Relaxed structures: Ta2SnO6

Biaxial strain was applied to Ta2SnO6 in the (001) plane. Positive strain is tensile. Indices refer to the conventional cell of the ordered crystal (C2/m). The atoms and the rest of the lattice relaxed, so that the only stress is the imposed one.

Ta2SnO6 (C2/m), relaxed in r2SCAN (VASP):
{"group": "C2/m", "cell": {"a": 10.016, "b": 3.853, "c": 7.477, "beta": 114.95}, "sites": [["O", "4i", 0.0125, 0, 0.6772], ["O", "4i", 0.1724, 0.5, 0.1336], ["O", "4i", 0.1999, 0.5, 0.5639], ["Sn", "2a", 0, 0, 0], ["Ta", "4i", 0.1765, 0, 0.6188]]}

Ta2SnO6 (C2/m), relaxed in PBEsol (VASP):
{"group": "C2/m", "cell": {"a": 10.008, "b": 3.845, "c": 7.448, "beta": 115.36}, "sites": [["O", "4i", 0.0125, 0, 0.6776], ["O", "4i", 0.1709, 0.5, 0.1319], ["O", "4i", 0.2005, 0.5, 0.564], ["Sn", "2a", 0, 0, 0], ["Ta", "4i", 0.1763, 0, 0.6177]]}

Ta2SnO6 (C2/m), -0.8% biaxial strain in the (001) plane, relaxed in r2SCAN (VASP):
{"group": "C2/m", "cell": {"a": 9.936, "b": 3.822, "c": 7.502, "beta": 114.39}, "sites": [["O", "4i", 0.0102, 0, 0.6762], ["O", "4i", 0.1737, 0.5, 0.1334], ["O", "4i", 0.1991, 0.5, 0.5632], ["Sn", "2a", 0, 0, 0], ["Ta", "4i", 0.1764, 0, 0.6203]]}

Ta2SnO6 (C2/m), -0.8% biaxial strain in the (001) plane, relaxed in PBEsol (VASP):
{"group": "C2/m", "cell": {"a": 9.928, "b": 3.814, "c": 7.472, "beta": 114.8}, "sites": [["O", "4i", 0.0101, 0, 0.6766], ["O", "4i", 0.1722, 0.5, 0.1317], ["O", "4i", 0.1997, 0.5, 0.5632], ["Sn", "2a", 0, 0, 0], ["Ta", "4i", 0.1762, 0, 0.6192]]}

Ta2SnO6 (C2/m), -1.6% biaxial strain in the (001) plane, relaxed in r2SCAN (VASP):
{"group": "C2/m", "cell": {"a": 9.856, "b": 3.791, "c": 7.528, "beta": 113.83}, "sites": [["O", "4i", 0.0079, 0, 0.6754], ["O", "4i", 0.1751, 0.5, 0.1333], ["O", "4i", 0.1982, 0.5, 0.5623], ["Sn", "2a", 0, 0, 0], ["Ta", "4i", 0.1763, 0, 0.6218]]}

Ta2SnO6 (C2/m), -1.6% biaxial strain in the (001) plane, relaxed in PBEsol (VASP):
{"group": "C2/m", "cell": {"a": 9.848, "b": 3.783, "c": 7.495, "beta": 114.23}, "sites": [["O", "4i", 0.0077, 0, 0.6757], ["O", "4i", 0.1737, 0.5, 0.1314], ["O", "4i", 0.1988, 0.5, 0.5622], ["Sn", "2a", 0, 0, 0], ["Ta", "4i", 0.1761, 0, 0.6208]]}

Ta2SnO6 (C2/m), -2.4% biaxial strain in the (001) plane, relaxed in r2SCAN (VASP):
{"group": "C2/m", "cell": {"a": 9.776, "b": 3.76, "c": 7.557, "beta": 113.25}, "sites": [["O", "4i", 0.0057, 0, 0.6747], ["O", "4i", 0.1765, 0.5, 0.1331], ["O", "4i", 0.1972, 0.5, 0.5612], ["Sn", "2a", 0, 0, 0], ["Ta", "4i", 0.1763, 0, 0.6235]]}

Ta2SnO6 (C2/m), -2.4% biaxial strain in the (001) plane, relaxed in PBEsol (VASP):
{"group": "C2/m", "cell": {"a": 9.768, "b": 3.753, "c": 7.52, "beta": 113.64}, "sites": [["O", "4i", 0.0054, 0, 0.6749], ["O", "4i", 0.1753, 0.5, 0.1311], ["O", "4i", 0.1977, 0.5, 0.561], ["Sn", "2a", 0, 0, 0], ["Ta", "4i", 0.176, 0, 0.6226]]}

Ta2SnO6 (C2/m), -2.4% biaxial strain in the (001) plane, other dimensions held, relaxed in r2SCAN (VASP):
{"group": "C2/m", "cell": {"a": 9.775, "b": 3.76, "c": 7.445, "beta": 114.41}, "sites": [["O", "4i", 0.0067, 0, 0.6764], ["O", "4i", 0.1747, 0.5, 0.1247], ["O", "4i", 0.1987, 0.5, 0.5631], ["Sn", "2a", 0, 0, 0], ["Ta", "4i", 0.1768, 0, 0.6245]]}

Ta2SnO6 (C2/m), -2.4% biaxial strain in the (001) plane, other dimensions held, relaxed in PBEsol (VASP):
{"group": "C2/m", "cell": {"a": 9.768, "b": 3.753, "c": 7.416, "beta": 114.83}, "sites": [["O", "4i", 0.0066, 0, 0.6768], ["O", "4i", 0.1733, 0.5, 0.1225], ["O", "4i", 0.1995, 0.5, 0.5632], ["Sn", "2a", 0, 0, 0], ["Ta", "4i", 0.1767, 0, 0.6237]]}
